Trigonal Hf2MnCo3 from first principles

The starting structure is a calculated one from the Alexandria database (agm005686787).

How was it computed?
PBEsol: plane-wave DFT (VASP), gave the structure
HSE06: hybrid DFT (our DFT code), at the PBEsol geometry

Computing times, on virtual CPUs of a shared AMD EPYC server
Method | k-points | One run
PBEsol (VASP) | 9×9×9 | not given
OFR2 (VASP) | 9×9×9 | not given
r2SCAN (our DFT code) | 9×9×9 | 60 s on 1 CPU
HSE06 (our DFT code) | 7×7×7 | 61 s on 8 CPUs
PBEsol+DMFT (w2dynamics) | 12×12×12 | not given
One run is the wall time to compute the 6-atom cell from scratch, at fixed geometry with those k-points, plus any analysis of its bands, orbitals and charges, which differs between methods. DMFT's k-points and times are for primitive cells, which can have fewer atoms, and one run covers its bands and all the iterations of its loop.

The formation energy's elemental references include antiferromagnetic fcc Mn. The anisotropy is the energy with the spins across an axis, as a mean over such directions, less that with them along it. Here that axis is the crystal's main axis of symmetry. It is the spin-orbit part alone, with no dipolar or shape energy, for a perfectly ordered crystal at 0 K, from the magnetic force theorem on a finer k-mesh than the one listed (in the first method, 16×16×16). In tests on 17 metals, PBEsol gave the measured sign for 16, but came within a factor of two for only 10. HSE06 tends to make a metal's bands too wide and its moments too large, so a GGA is often nearer to measurement. Bulk Hf2MnCo3 was computed with parallel spins. At its relaxed geometry under PBEsol, one antiparallel start ends within 15 meV per magnetic atom, so the true order is left open.

Where are the atoms?
The crystal is trigonal (R-3m). Its primitive cell in POSCAR format:
Hf2MnCo3
1.0
0 -2.8162 3.836
2.4389 1.4081 3.836
-2.4389 1.4081 3.836
Mn Co Hf
1 3 2
Direct
0 0 0
0 0 0.5
0.5 0 0
0 0.5 0
0.3736 0.3736 0.3736
0.6264 0.6264 0.6264

What does the calculation predict?
Method | Formation energy (eV/atom) | Spin moment per atom (μB) | Volume per atom (Å³) | Magnetocrystalline anisotropy (positive for an easy axis), in meV/atom
PBEsol | −0.393 | 0.42 | 13.17 | −0.255
HSE06 | n/a | 0.98 | n/a | n/a

It has no band gap in PBEsol. It has none in HSE06 either. In our DFT code, PBEsol gives a magnetocrystalline anisotropy (positive for an easy axis) of −0.323 meV/atom. Dynamical mean-field theory (PBEsol+DMFT in w2dynamics; U = 7.3 eV and J = 0.88 eV on Co d; U = 6 eV and J = 0.76 eV on Mn d) describes the paramagnet at 600 K. Such results depend on U and J. The paramagnet is a bad metal, in which d electrons of Mn scatter too strongly to form quasiparticles, so it has no mass enhancement. It has unscreened d moments of up to 1.7 μB.

What is known of its stability?
At 0 K, PBEsol finds no imaginary vibration at the zone centre.